Relaxed structures: BP

Biaxial strain was applied to BP in the (0001) plane. Positive strain is tensile. The atoms and the rest of the lattice relaxed, so that the only stress is the imposed one.

BP (P-6m2), -2% biaxial strain in the (0001) plane, relaxed in rev-vdW-DF2 (VASP):
{"group": "P-6m2", "cell": {"a": 3.146, "c": 7.143}, "sites": [["B", "1a", 0, 0, 0], ["B", "1d", "1/3", "2/3", 0.5], ["P", "1c", "1/3", "2/3", 0], ["P", "1f", "2/3", "1/3", 0.5]]}

BP (P-6m2), -1% biaxial strain in the (0001) plane, relaxed in rev-vdW-DF2 (VASP):
{"group": "P-6m2", "cell": {"a": 3.178, "c": 7.147}, "sites": [["B", "1a", 0, 0, 0], ["B", "1d", "1/3", "2/3", 0.5], ["P", "1c", "1/3", "2/3", 0], ["P", "1f", "2/3", "1/3", 0.5]]}

BP (P-6m2), +1% biaxial strain in the (0001) plane, relaxed in rev-vdW-DF2 (VASP):
{"group": "P-6m2", "cell": {"a": 3.242, "c": 7.161}, "sites": [["B", "1a", 0, 0, 0], ["B", "1d", "1/3", "2/3", 0.5], ["P", "1c", "1/3", "2/3", 0], ["P", "1f", "2/3", "1/3", 0.5]]}

BP (P-6m2), +2% biaxial strain in the (0001) plane, relaxed in rev-vdW-DF2 (VASP):
{"group": "P-6m2", "cell": {"a": 3.274, "c": 7.164}, "sites": [["B", "1a", 0, 0, 0], ["B", "1d", "1/3", "2/3", 0.5], ["P", "1c", "1/3", "2/3", 0], ["P", "1f", "2/3", "1/3", 0.5]]}

BP (P-6m2), +2% biaxial strain in the (0001) plane, other dimensions held, relaxed in rev-vdW-DF2 (VASP):
{"group": "P-6m2", "cell": {"a": 3.274, "c": 7.156}, "sites": [["B", "1a", 0, 0, 0], ["B", "1d", "1/3", "2/3", 0.5], ["P", "1c", "1/3", "2/3", 0], ["P", "1f", "2/3", "1/3", 0.5]]}
